Computed properties of WMoRuIr5 (Pmm2)

This crystal was built from TaMoRuCo5 (Pmm2; itself made from TaCo3 by substitution) by replacing Co by Ir, then replacing Ta by W.

How was it computed?
VASP relaxed the cell in r2SCAN, with PBE PAW potentials (Mo_sv, Ru_pv, W_sv, Ir), a 450 eV cutoff, Gaussian smearing of 0.1 eV. That geometry also served for the hybrid HSE06 (VASP). A copy was also relaxed with PBEsol (GPAW) and the machine-learned potential PET-OMAD-S.

Computing times, on virtual CPUs of a shared Intel Xeon server
Method | k-points | One run
r2SCAN (VASP) | 10×10×5 | not given
r2SCAN (GPAW) | 10×10×5 | 6.4 min on 8 CPUs
PBEsol (GPAW) | 10×10×5 | 2.8 min on 8 CPUs
mBEEF (VASP) | 10×10×5 | not given
HSE06 (VASP) | 8×8×4 | not given
HSEsol (VASP) | 8×8×4 | not given
PET-OMAD-S | n/a | under 1 s on 1 CPU
One run is the wall time to compute the 8-atom cell from scratch, at fixed geometry with those k-points, plus any analysis of its bands, orbitals and charges, which differs between methods. HSE06 (VASP) takes its exact exchange from every second k-point along each axis. HSEsol (VASP) takes its exact exchange from every second k-point along each axis.

HSE06 tends to make a metal's bands too wide and its moments too large, so a GGA is often nearer to measurement. The density of states is a broadened average over interpolated bands, and can be 20% or more from the value at the Fermi level itself.

What does the calculation predict?
Property | Method and value
Formation energy (eV/atom) | r2SCAN gives −0.286, PBEsol gives −0.273, PET-OMAD-S gives −0.267
Volume per atom (Å³) | r2SCAN gives 14.45, PBEsol gives 14.19, PET-OMAD-S gives 14.19
Bulk modulus (GPa) | PET-OMAD-S gives 339
Density of states at E_F (states/eV per atom) | r2SCAN gives 0.60, HSE06 gives 0.38, PBEsol gives 0.66

It has no band gap in r2SCAN, and the states at the Fermi level are mainly Ir d and Mo d. It has none in HSE06 or HSEsol either.

What is known of its stability?
At 0 K, PET-OMAD-S finds no imaginary vibration in a supercell of 32 atoms.

Where are the atoms?
The crystal is orthorhombic (Pmm2). Its primitive cell in POSCAR format:
WMoRuIr5
1.0
3.8571 0 0
0 3.8835 0
0 0 7.717
Ir Mo Ru W
5 1 1 1
Direct
0 0.5 0.7504
0.5 0 0.7506
0.5 0.5 0.0005
0 0.5 0.2498
0.5 0.5 0.4993
0 0 0.496
0.5 0 0.2502
0 0 0.0032